Relaxed structures: Al2SiSe

In Al2SiSe, one Si atom in 8 was replaced by P, Ge or As. All runs used one cell of 32 atoms, in which the atoms and the lattice relaxed.

Al2SiSe (I-42d), relaxed in r2SCAN+SOC:
{"group": "I-42d", "cell": {"a": 5.706, "c": 11.518}, "sites": [["Al", "8d", 0.2297, 0.75, 0.125], ["Se", "4b", 0, 0, 0.5], ["Si", "4a", 0, 0, 0]]}

P substituting for Si in Al2SiSe (I-42d), 1 in 8, relaxed in r2SCAN:
{"group": "I-4", "cell": {"a": 8.076, "c": 22.738}, "sites": [["Al", "8g", 0.0095, 0.2421, 0.9386], ["Al", "8g", 0.0101, 0.7393, 0.1876], ["Al", "8g", 0.011, 0.7384, 0.6881], ["Al", "8g", 0.0118, 0.2359, 0.4359], ["P", "2d", 0, 0.5, 0.75], ["Se", "4e", 0, 0, 0.2499], ["Se", "4f", 0, 0.5, 0.0027], ["Se", "8g", 0.2473, 0.7474, 0.8736], ["Si", "2a", 0, 0, 0], ["Si", "2b", 0, 0, 0.5], ["Si", "2c", 0, 0.5, 0.25], ["Si", "8g", 0.2454, 0.2507, 0.8742]]}

P substituting for Si in Al2SiSe (I-42d), 1 in 8, relaxed in PBEsol:
{"group": "I-4", "cell": {"a": 8.065, "c": 22.661}, "sites": [["Al", "8g", 0.0086, 0.2431, 0.9389], ["Al", "8g", 0.0094, 0.7399, 0.1875], ["Al", "8g", 0.011, 0.7389, 0.6882], ["Al", "8g", 0.0111, 0.2359, 0.4357], ["P", "2d", 0, 0.5, 0.75], ["Se", "4e", 0, 0, 0.2499], ["Se", "4f", 0, 0.5, 0.0032], ["Se", "8g", 0.247, 0.7472, 0.8736], ["Si", "2a", 0, 0, 0], ["Si", "2b", 0, 0, 0.5], ["Si", "2c", 0, 0.5, 0.25], ["Si", "8g", 0.2449, 0.2505, 0.8744]]}

P substituting for Si in Al2SiSe (I-42d), 1 in 8, relaxed in r2SCAN+SOC:
{"group": "I-4", "cell": {"a": 8.074, "c": 22.753}, "sites": [["Al", "8g", 0.0095, 0.2421, 0.9386], ["Al", "8g", 0.0101, 0.7392, 0.1876], ["Al", "8g", 0.011, 0.7384, 0.6881], ["Al", "8g", 0.0118, 0.236, 0.4359], ["P", "2d", 0, 0.5, 0.75], ["Se", "4e", 0, 0, 0.2499], ["Se", "4f", 0, 0.5, 0.0027], ["Se", "8g", 0.2473, 0.7475, 0.8735], ["Si", "2a", 0, 0, 0], ["Si", "2b", 0, 0, 0.5], ["Si", "2c", 0, 0.5, 0.25], ["Si", "8g", 0.2454, 0.2507, 0.8742]]}

P substituting for Si in Al2SiSe (I-42d), 1 in 8, relaxed in HSE06:
{"group": "I-4", "cell": {"a": 8.033, "c": 22.951}, "sites": [["Al", "8g", 0.0092, 0.2422, 0.9386], ["Al", "8g", 0.0095, 0.739, 0.1875], ["Al", "8g", 0.0107, 0.739, 0.6877], ["Al", "8g", 0.0118, 0.2364, 0.4361], ["P", "2d", 0, 0.5, 0.75], ["Se", "4e", 0, 0, 0.2498], ["Se", "4f", 0, 0.5, 0.0025], ["Se", "8g", 0.2476, 0.2524, 0.6263], ["Si", "2a", 0, 0, 0], ["Si", "2b", 0, 0, 0.5], ["Si", "2c", 0, 0.5, 0.25], ["Si", "8g", 0.2454, 0.2502, 0.8743]]}

Ge substituting for Si in Al2SiSe (I-42d), 1 in 8, relaxed in r2SCAN:
{"group": "I-4", "cell": {"a": 8.073, "c": 23.047}, "sites": [["Al", "8g", 0.01, 0.2401, 0.4377], ["Al", "8g", 0.01, 0.7397, 0.1875], ["Al", "8g", 0.0101, 0.2397, 0.9375], ["Al", "8g", 0.0105, 0.741, 0.6872], ["Ge", "2d", 0, 0.5, 0.75], ["Se", "4e", 0, 0, 0.25], ["Se", "4f", 0, 0.5, 0.5002], ["Se", "8g", 0.2498, 0.7499, 0.3751], ["Si", "2a", 0, 0, 0], ["Si", "2b", 0, 0, 0.5], ["Si", "2c", 0, 0.5, 0.25], ["Si", "8g", 0.2495, 0.7497, 0.1248]]}

Ge substituting for Si in Al2SiSe (I-42d), 1 in 8, relaxed in PBEsol:
{"group": "I-4", "cell": {"a": 8.061, "c": 22.989}, "sites": [["Al", "8g", 0.0095, 0.7402, 0.1875], ["Al", "8g", 0.0095, 0.2407, 0.4377], ["Al", "8g", 0.0095, 0.2402, 0.9375], ["Al", "8g", 0.01, 0.7417, 0.6871], ["Ge", "2d", 0, 0.5, 0.75], ["Se", "4e", 0, 0, 0.25], ["Se", "4f", 0, 0.5, 0.5003], ["Se", "8g", 0.2497, 0.7499, 0.3751], ["Si", "2a", 0, 0, 0], ["Si", "2b", 0, 0, 0.5], ["Si", "2c", 0, 0.5, 0.25], ["Si", "8g", 0.2494, 0.7497, 0.1248]]}

Ge substituting for Si in Al2SiSe (I-42d), 1 in 8, relaxed in r2SCAN+SOC:
{"group": "I-4", "cell": {"a": 8.073, "c": 23.048}, "sites": [["Al", "8g", 0.01, 0.2401, 0.4377], ["Al", "8g", 0.01, 0.7397, 0.1875], ["Al", "8g", 0.0101, 0.2397, 0.9375], ["Al", "8g", 0.0105, 0.7409, 0.6872], ["Ge", "2d", 0, 0.5, 0.75], ["Se", "4e", 0, 0, 0.25], ["Se", "4f", 0, 0.5, 0.5002], ["Se", "8g", 0.2498, 0.7499, 0.3751], ["Si", "2a", 0, 0, 0], ["Si", "2b", 0, 0, 0.5], ["Si", "2c", 0, 0.5, 0.25], ["Si", "8g", 0.2495, 0.7497, 0.1248]]}

Ge substituting for Si in Al2SiSe (I-42d), 1 in 8, relaxed in HSE06:
{"group": "I-4", "cell": {"a": 8.07, "c": 23.067}, "sites": [["Al", "8g", 0.0099, 0.2404, 0.4377], ["Al", "8g", 0.0099, 0.2399, 0.9375], ["Al", "8g", 0.0099, 0.7398, 0.1875], ["Al", "8g", 0.0102, 0.7416, 0.687], ["Ge", "2d", 0, 0.5, 0.75], ["Se", "4e", 0, 0, 0.25], ["Se", "4f", 0, 0.5, 0.5003], ["Se", "8g", 0.2497, 0.7498, 0.3751], ["Si", "2a", 0, 0, 0], ["Si", "2b", 0, 0, 0.5], ["Si", "2c", 0, 0.5, 0.25], ["Si", "8g", 0.2494, 0.7496, 0.1248]]}

As substituting for Si in Al2SiSe (I-42d), 1 in 8, relaxed in r2SCAN:
{"group": "I-4", "cell": {"a": 8.081, "c": 22.87}, "sites": [["Al", "8g", 0.0093, 0.2408, 0.9385], ["Al", "8g", 0.01, 0.7388, 0.1874], ["Al", "8g", 0.0106, 0.7461, 0.6859], ["Al", "8g", 0.0121, 0.2362, 0.4367], ["As", "2d", 0, 0.5, 0.75], ["Se", "4e", 0, 0, 0.2498], ["Se", "4f", 0, 0.5, 0.0016], ["Se", "8g", 0.2488, 0.2509, 0.6258], ["Si", "2a", 0, 0, 0], ["Si", "2b", 0, 0, 0.5], ["Si", "2c", 0, 0.5, 0.25], ["Si", "8g", 0.2465, 0.2489, 0.8749]]}

As substituting for Si in Al2SiSe (I-42d), 1 in 8, relaxed in PBEsol:
{"group": "I-4", "cell": {"a": 8.071, "c": 22.79}, "sites": [["Al", "8g", 0.0081, 0.2418, 0.9387], ["Al", "8g", 0.0094, 0.7394, 0.1874], ["Al", "8g", 0.0106, 0.7467, 0.686], ["Al", "8g", 0.0116, 0.2364, 0.4365], ["As", "2d", 0, 0.5, 0.75], ["Se", "4e", 0, 0, 0.2496], ["Se", "4f", 0, 0.5, 0.002], ["Se", "8g", 0.2488, 0.2509, 0.6257], ["Si", "2a", 0, 0, 0], ["Si", "2b", 0, 0, 0.5], ["Si", "2c", 0, 0.5, 0.25], ["Si", "8g", 0.2459, 0.2486, 0.875]]}

As substituting for Si in Al2SiSe (I-42d), 1 in 8, relaxed in r2SCAN+SOC:
{"group": "I-4", "cell": {"a": 8.076, "c": 22.897}, "sites": [["Al", "8g", 0.0093, 0.2408, 0.9384], ["Al", "8g", 0.01, 0.7386, 0.1874], ["Al", "8g", 0.0106, 0.7459, 0.6859], ["Al", "8g", 0.0122, 0.2364, 0.4367], ["As", "2d", 0, 0.5, 0.75], ["Se", "4e", 0, 0, 0.2498], ["Se", "4f", 0, 0.5, 0.0016], ["Se", "8g", 0.2488, 0.2509, 0.6257], ["Si", "2a", 0, 0, 0], ["Si", "2b", 0, 0, 0.5], ["Si", "2c", 0, 0.5, 0.25], ["Si", "8g", 0.2465, 0.2489, 0.8749]]}

As substituting for Si in Al2SiSe (I-42d), 1 in 8, relaxed in HSE06:
{"group": "I-4", "cell": {"a": 8.043, "c": 23.057}, "sites": [["Al", "8g", 0.009, 0.2413, 0.9385], ["Al", "8g", 0.0098, 0.7386, 0.1875], ["Al", "8g", 0.0104, 0.7459, 0.6858], ["Al", "8g", 0.0121, 0.2376, 0.4369], ["As", "2d", 0, 0.5, 0.75], ["Se", "4e", 0, 0, 0.2498], ["Se", "4f", 0, 0.5, 0.0014], ["Se", "8g", 0.2491, 0.2507, 0.6257], ["Si", "2a", 0, 0, 0], ["Si", "2b", 0, 0, 0.5], ["Si", "2c", 0, 0.5, 0.25], ["Si", "8g", 0.2465, 0.2486, 0.8749]]}
